Ba2ScAsS6 (Fm-3m)

This crystal was built from Ba2ScAsO6 (Fm-3m) by replacing O by S.

How was it computed?
Structure relaxed by r2SCAN in our DFT code. Also run on that structure: rVV10 (VASP). Relaxed separately: PBEsol (our DFT code) and the machine-learned potential SevenNet-0.

Computing times, on virtual CPUs of a shared AMD EPYC server
Method | k-points | One run
r2SCAN (our DFT code) | 7×7×7 | 47 s on 1 CPU
r2SCAN (VASP) | 7×7×7 | not given
PBEsol (our DFT code) | 7×7×7 | 27 s on 1 CPU
rVV10 (VASP) | 7×7×7 | not given
SCAN (VASP) | 7×7×7 | not given
HSE06 (our DFT code) | 4×4×4 | 83 s on 2 CPUs
SevenNet-0 | n/a | under 1 s on 1 CPU
One run is the wall time to compute the 10-atom cell from scratch, at fixed geometry with those k-points, plus any analysis of its bands, orbitals and charges, which differs between methods.

A machine-learned potential finds that this structure, once disturbed, distorts and gains at least 104 meV per atom. The formation energy's elemental references include the S8 molecule. The density of states is a broadened average over interpolated bands, and can be 20% or more from the value at the Fermi level itself.

Where are the atoms?
The crystal is cubic, Fm-3m (No. 225), with a = 9.826 Å. Its sites are S 24e (0, 0, 0.257); Sc 4a (0, 0, 0); As 4b (0, 0, 1/2); Ba 8c (1/4, 1/4, 1/4).

What is known of its stability?
At 0 K, PBEsol finds it unstable, with imaginary vibration at the zone centre (down to 105i cm⁻¹).

What does the calculation predict?
Property | Method and value
Formation energy (eV/atom) | r2SCAN gives −1.422, PBEsol gives −1.276, SevenNet-0 gives −1.275
Volume per atom (Å³) | r2SCAN gives 23.72, PBEsol gives 22.99, SevenNet-0 gives 24.18
Bulk modulus (GPa) | PBEsol gives 60, SevenNet-0 gives 60
Density of states within 0.4 eV of E_F (states/eV per atom) | r2SCAN gives 0.54, PBEsol gives 0.58, rVV10 gives 0.61
Shear modulus (GPa) | PBEsol gives 35, SevenNet-0 gives 22
Debye temperature from elasticity (K) | PBEsol gives 332, SevenNet-0 gives 272

It has no band gap in r2SCAN, and the states at the Fermi level are mainly S p. Local-orbital vdW-DF2 in the program SIESTA disagrees on the density of states within 0.4 eV of E_F, giving 0.90 states/eV per atom.